Relaxed structures: Bi2Se2Te

In Bi2Se2Te, one Te atom in 7 was replaced by Si, Cl or Ge. All runs used one cell of 35 atoms, in which the atoms and the lattice relaxed.

Bi2Se2Te (R-3m), relaxed in LDA (VASP):
{"group": "R-3m", "cell": {"a": 4.204, "c": 28.692}, "sites": [["Bi", "6c", 0, 0, 0.4062], ["Se", "6c", 0, 0, 0.2078], ["Te", "3a", 0, 0, 0]]}

Si substituting for Te in Bi2Se2Te (R-3m), 1 in 7, relaxed in r2SCAN+D3(BJ) (our DFT code):
{"group": "R-3", "cell": {"a": 11.157, "c": 29.428}, "sites": [["Bi", "6c", 0, 0, 0.4076], ["Bi", "18f", 0.0445, 0.224, 0.0667], ["Bi", "18f", 0.0505, 0.2399, 0.261], ["Se", "6c", 0, 0, 0.2101], ["Se", "18f", 0.0426, 0.2391, 0.4556], ["Se", "18f", 0.047, 0.2361, 0.8785], ["Si", "3a", 0, 0, 0], ["Te", "18f", 0.0468, 0.2362, 0.6665]]}

Si substituting for Te in Bi2Se2Te (R-3m), 1 in 7, relaxed in rVV10 (our DFT code):
{"group": "R-3", "cell": {"a": 11.404, "c": 29.303}, "sites": [["Bi", "6c", 0, 0, 0.4086], ["Bi", "18f", 0.0449, 0.8202, 0.0687], ["Bi", "18f", 0.0503, 0.8105, 0.2596], ["Se", "6c", 0, 0, 0.2076], ["Se", "18f", 0.0432, 0.8046, 0.4585], ["Se", "18f", 0.0471, 0.8102, 0.8755], ["Si", "3a", 0, 0, 0], ["Te", "18f", 0.0472, 0.8103, 0.6666]]}

Si substituting for Te in Bi2Se2Te (R-3m), 1 in 7, relaxed in LDA (CP2K):
{"group": "R-3", "cell": {"a": 11.082, "c": 28.266}, "sites": [["Bi", "6c", 0, 0, 0.4096], ["Bi", "18f", 0.0448, 0.8207, 0.0683], ["Bi", "18f", 0.0499, 0.81, 0.259], ["Se", "6c", 0, 0, 0.2053], ["Se", "18f", 0.0439, 0.8048, 0.4606], ["Se", "18f", 0.0469, 0.8108, 0.8739], ["Si", "3a", 0, 0, 0], ["Te", "18f", 0.0467, 0.8104, 0.6665]]}

Cl substituting for Te in Bi2Se2Te (R-3m), 1 in 7, relaxed in r2SCAN+D3(BJ) (our DFT code):
{"group": "R-3", "cell": {"a": 11.226, "c": 29.785}, "sites": [["Bi", "6c", 0, 0, 0.4023], ["Bi", "18f", 0.047, 0.2369, 0.2626], ["Bi", "18f", 0.0483, 0.2377, 0.0717], ["Cl", "3a", 0, 0, 0], ["Se", "6c", 0, 0, 0.2126], ["Se", "18f", 0.0398, 0.2377, 0.4531], ["Se", "18f", 0.0477, 0.2384, 0.8789], ["Te", "18f", 0.0485, 0.2384, 0.6669]]}

Cl substituting for Te in Bi2Se2Te (R-3m), 1 in 7, relaxed in rVV10 (our DFT code):
{"group": "R-3", "cell": {"a": 11.463, "c": 29.54}, "sites": [["Bi", "6c", 0, 0, 0.4044], ["Bi", "18f", 0.0473, 0.2371, 0.2608], ["Bi", "18f", 0.0484, 0.2375, 0.073], ["Cl", "3a", 0, 0, 0], ["Se", "6c", 0, 0, 0.2095], ["Se", "18f", 0.0398, 0.2376, 0.4563], ["Se", "18f", 0.0477, 0.2381, 0.8761], ["Te", "18f", 0.0486, 0.2383, 0.6669]]}

Cl substituting for Te in Bi2Se2Te (R-3m), 1 in 7, relaxed in LDA (CP2K):
{"group": "R-3", "cell": {"a": 11.127, "c": 28.508}, "sites": [["Bi", "6c", 0, 0, 0.4051], ["Bi", "18f", 0.0477, 0.2373, 0.2603], ["Bi", "18f", 0.0482, 0.2362, 0.0735], ["Cl", "3a", 0, 0, 0], ["Se", "6c", 0, 0, 0.2071], ["Se", "18f", 0.0395, 0.2376, 0.4587], ["Se", "18f", 0.0481, 0.2385, 0.8734], ["Te", "18f", 0.0484, 0.2386, 0.6669]]}

Ge substituting for Te in Bi2Se2Te (R-3m), 1 in 7, relaxed in r2SCAN+D3(BJ) (our DFT code):
{"group": "R-3", "cell": {"a": 11.163, "c": 29.491}, "sites": [["Bi", "6c", 0, 0, 0.4067], ["Bi", "18f", 0.045, 0.8192, 0.0681], ["Bi", "18f", 0.0504, 0.8108, 0.2613], ["Ge", "3a", 0, 0, 0], ["Se", "6c", 0, 0, 0.2106], ["Se", "18f", 0.0431, 0.8046, 0.4555], ["Se", "18f", 0.0471, 0.81, 0.8781], ["Te", "18f", 0.0475, 0.8102, 0.6666]]}

Ge substituting for Te in Bi2Se2Te (R-3m), 1 in 7, relaxed in rVV10 (our DFT code):
{"group": "R-3", "cell": {"a": 11.415, "c": 29.367}, "sites": [["Bi", "6c", 0, 0, 0.4076], ["Bi", "18f", 0.0453, 0.2269, 0.0706], ["Bi", "18f", 0.0502, 0.2395, 0.2601], ["Ge", "3a", 0, 0, 0], ["Se", "6c", 0, 0, 0.2082], ["Se", "18f", 0.0442, 0.2377, 0.4583], ["Se", "18f", 0.0472, 0.2379, 0.875], ["Te", "18f", 0.0482, 0.2385, 0.6667]]}

Ge substituting for Te in Bi2Se2Te (R-3m), 1 in 7, relaxed in LDA (VASP):
{"group": "R-3", "cell": {"a": 11.078, "c": 28.351}, "sites": [["Bi", "6c", 0, 0, 0.4085], ["Bi", "18f", 0.0452, 0.2261, 0.0699], ["Bi", "18f", 0.05, 0.2396, 0.2594], ["Ge", "3a", 0, 0, 0], ["Se", "6c", 0, 0, 0.2059], ["Se", "18f", 0.0435, 0.2382, 0.4603], ["Se", "18f", 0.047, 0.2373, 0.8735], ["Te", "18f", 0.0474, 0.2371, 0.6666]]}
